Relaxed structures: Ti2CN

The C and N atoms of Ti2CN were arranged in different patterns on the sites that they share. All patterns used one cell of 12 atoms with 6 of these sites, and the atoms and the lattice relaxed.

Ti2CN (P-3m1), relaxed in r2SCAN (VASP):
{"group": "P-3m1", "cell": {"a": 3.032, "c": 14.842}, "sites": [["C", "1b", 0, 0, 0.5], ["C", "2d", "1/3", "2/3", 0.6706], ["N", "1a", 0, 0, 0], ["N", "2d", "1/3", "2/3", 0.163], ["Ti", "2c", 0, 0, 0.2499], ["Ti", "2d", "1/3", "2/3", 0.4168], ["Ti", "2d", "1/3", "2/3", 0.9193]]}

Ti2CN (P-3m1), relaxed in PBE (Quantum ESPRESSO):
{"group": "P-3m1", "cell": {"a": 3.035, "c": 14.855}, "sites": [["C", "1b", 0, 0, 0.5], ["C", "2d", "1/3", "2/3", 0.6702], ["N", "1a", 0, 0, 0], ["N", "2d", "1/3", "2/3", 0.1633], ["Ti", "2c", 0, 0, 0.25], ["Ti", "2d", "1/3", "2/3", 0.4168], ["Ti", "2d", "1/3", "2/3", 0.9192]]}

Ti2CN (R-3m), relaxed in r2SCAN (VASP):
{"group": "R-3m", "cell": {"a": 3.027, "c": 14.873}, "sites": [["C", "3a", 0, 0, 0], ["N", "3b", 0, 0, 0.5], ["Ti", "6c", 0, 0, 0.2508]]}
